Relaxed structures: Mn5Ni

In Mn5Ni, every Ni atom was replaced by Pd, Pt or Au. Each began in the structure of Mn5Ni, and the atoms and the lattice relaxed within its symmetry.

Mn5Ni (P-62m), relaxed in optB88-vdW (VASP):
{"group": "P-62m", "cell": {"a": 4.31, "c": 3.946}, "sites": [["Mn", "2c", "1/3", "2/3", 0], ["Mn", "3g", 0, 0.3346, 0.5], ["Ni", "1a", 0, 0, 0]]}

Mn5Ni (P-62m), relaxed in OFR2 (VASP):
{"group": "P-62m", "cell": {"a": 4.265, "c": 3.913}, "sites": [["Mn", "2c", "1/3", "2/3", 0], ["Mn", "3g", 0, 0.334, 0.5], ["Ni", "1a", 0, 0, 0]]}

Mn5Ni (P-62m), relaxed in HSE06 (our DFT code):
{"group": "P-62m", "cell": {"a": 4.251, "c": 3.876}, "sites": [["Mn", "2c", "1/3", "2/3", 0], ["Mn", "3g", 0, 0.3355, 0.5], ["Ni", "1a", 0, 0, 0]]}

Mn5Pd (P-62m), relaxed in PBEsol (our DFT code):
{"group": "P-62m", "cell": {"a": 4.381, "c": 3.97}, "sites": [["Mn", "2c", "1/3", "2/3", 0], ["Mn", "3g", 0, 0.3507, 0.5], ["Pd", "1a", 0, 0, 0]]}

Mn5Pd (P-62m), relaxed in optB88-vdW (VASP):
{"group": "P-62m", "cell": {"a": 4.435, "c": 4.002}, "sites": [["Mn", "2c", "1/3", "2/3", 0], ["Mn", "3g", 0, 0.353, 0.5], ["Pd", "1a", 0, 0, 0]]}

Mn5Pd (P-62m), relaxed in OFR2 (VASP):
{"group": "P-62m", "cell": {"a": 4.386, "c": 3.971}, "sites": [["Mn", "2c", "1/3", "2/3", 0], ["Mn", "3g", 0, 0.3508, 0.5], ["Pd", "1a", 0, 0, 0]]}

Mn5Pd (P-62m), relaxed in HSE06 (our DFT code):
{"group": "P-62m", "cell": {"a": 4.398, "c": 3.903}, "sites": [["Mn", "2c", "1/3", "2/3", 0], ["Mn", "3g", 0, 0.3564, 0.5], ["Pd", "1a", 0, 0, 0]]}

Mn5Pt (P-62m), relaxed in PBEsol (our DFT code):
{"group": "P-62m", "cell": {"a": 4.392, "c": 3.983}, "sites": [["Mn", "2c", "1/3", "2/3", 0], ["Mn", "3g", 0, 0.3483, 0.5], ["Pt", "1a", 0, 0, 0]]}

Mn5Pt (P-62m), relaxed in optB88-vdW (VASP):
{"group": "P-62m", "cell": {"a": 4.446, "c": 4.017}, "sites": [["Mn", "2c", "1/3", "2/3", 0], ["Mn", "3g", 0, 0.3506, 0.5], ["Pt", "1a", 0, 0, 0]]}

Mn5Pt (P-62m), relaxed in OFR2 (VASP):
{"group": "P-62m", "cell": {"a": 4.398, "c": 3.984}, "sites": [["Mn", "2c", "1/3", "2/3", 0], ["Mn", "3g", 0, 0.3487, 0.5], ["Pt", "1a", 0, 0, 0]]}

Mn5Pt (P-62m), relaxed in HSE06 (our DFT code):
{"group": "P-62m", "cell": {"a": 4.404, "c": 3.915}, "sites": [["Mn", "2c", "1/3", "2/3", 0], ["Mn", "3g", 0, 0.3534, 0.5], ["Pt", "1a", 0, 0, 0]]}

Mn5Au (P-62m), spin-polarized, relaxed in PBEsol (our DFT code):
{"group": "P-62m", "cell": {"a": 4.431, "c": 4.004}, "sites": [["Au", "1a", 0, 0, 0], ["Mn", "2c", "1/3", "2/3", 0], ["Mn", "3g", 0, 0.3575, 0.5]]}

Mn5Au (P-62m), spin-polarized, relaxed in optB88-vdW (VASP) (doubtful):
{"group": "P-62m", "cell": {"a": 4.738, "c": 4.48}, "sites": [["Au", "1a", 0, 0, 0], ["Mn", "2c", "1/3", "2/3", 0], ["Mn", "3g", 0, 0.338, 0.5]]}

Mn5Au (P-62m), spin-polarized, relaxed in OFR2 (VASP) (doubtful):
{"group": "P-62m", "cell": {"a": 4.784, "c": 4.474}, "sites": [["Au", "1a", 0, 0, 0], ["Mn", "2c", "1/3", "2/3", 0], ["Mn", "3g", 0, 0.3334, 0.5]]}

Mn5Au (P-62m), spin-polarized, relaxed in HSE06 (our DFT code) (doubtful):
{"group": "P-62m", "cell": {"a": 5.063, "c": 4.713}, "sites": [["Au", "1a", 0, 0, 0], ["Mn", "2c", "1/3", "2/3", 0], ["Mn", "3g", 0, 0.3269, 0.5]]}

Mn5Pt (P-62m), held on the lattice of Mn5Ni, relaxed in r2SCAN (our DFT code):
{"group": "P-62m", "cell": {"a": 4.275, "c": 3.924}, "sites": [["Mn", "2c", "1/3", "2/3", 0], ["Mn", "3g", 0, 0.3484, 0.5], ["Pt", "1a", 0, 0, 0]]}

Mn5Pt (P-62m), held on the lattice of Mn5Ni, relaxed in PBEsol (our DFT code):
{"group": "P-62m", "cell": {"a": 4.264, "c": 3.911}, "sites": [["Mn", "2c", "1/3", "2/3", 0], ["Mn", "3g", 0, 0.3479, 0.5], ["Pt", "1a", 0, 0, 0]]}

Mn5Pt (P-62m), held on the lattice of Mn5Ni, relaxed in optB88-vdW (VASP):
{"group": "P-62m", "cell": {"a": 4.31, "c": 3.947}, "sites": [["Mn", "2c", "1/3", "2/3", 0], ["Mn", "3g", 0, 0.3497, 0.5], ["Pt", "1a", 0, 0, 0]]}

Mn5Pt (P-62m), held on the lattice of Mn5Ni, relaxed in OFR2 (VASP):
{"group": "P-62m", "cell": {"a": 4.265, "c": 3.912}, "sites": [["Mn", "2c", "1/3", "2/3", 0], ["Mn", "3g", 0, 0.3483, 0.5], ["Pt", "1a", 0, 0, 0]]}

Mn5Pt (P-62m), held on the lattice of Mn5Ni, relaxed in HSE06 (our DFT code):
{"group": "P-62m", "cell": {"a": 4.251, "c": 3.876}, "sites": [["Mn", "2c", "1/3", "2/3", 0], ["Mn", "3g", 0, 0.3503, 0.5], ["Pt", "1a", 0, 0, 0]]}
